Relaxed structures: WO3

In WO3, one O atom in 24 was replaced by N or F. All runs used one cell of 32 atoms, in which the atoms and the lattice relaxed.

N substituting for O in WO3 (Pm-3m), 1 in 24, spin-polarized, relaxed in r2SCAN (VASP):
{"group": "P4/mmm", "cell": {"a": 7.621, "c": 7.651}, "sites": [["N", "1a", 0, 0, 0], ["O", "1b", 0, 0, 0.5], ["O", "1c", 0.5, 0.5, 0], ["O", "1d", 0.5, 0.5, 0.5], ["O", "2e", 0, 0.5, 0.5], ["O", "2f", 0, 0.5, 0], ["O", "8s", 0, 0.2507, 0.2498], ["O", "8t", 0.25, 0.5, 0.25], ["W", "2g", 0, 0, 0.252], ["W", "2h", 0.5, 0.5, 0.25], ["W", "4i", 0, 0.5, 0.2498]]}

F substituting for O in WO3 (Pm-3m), 1 in 24, relaxed in r2SCAN (VASP):
{"group": "P4/mmm", "cell": {"a": 7.605, "c": 7.665}, "sites": [["F", "1a", 0, 0, 0], ["O", "1b", 0, 0, 0.5], ["O", "1c", 0.5, 0.5, 0], ["O", "1d", 0.5, 0.5, 0.5], ["O", "2e", 0, 0.5, 0.5], ["O", "2f", 0, 0.5, 0], ["O", "8s", 0, 0.2473, 0.2481], ["O", "8t", 0.2494, 0.5, 0.2499], ["W", "2g", 0, 0, 0.2612], ["W", "2h", 0.5, 0.5, 0.25], ["W", "4i", 0, 0.5, 0.2495]]}
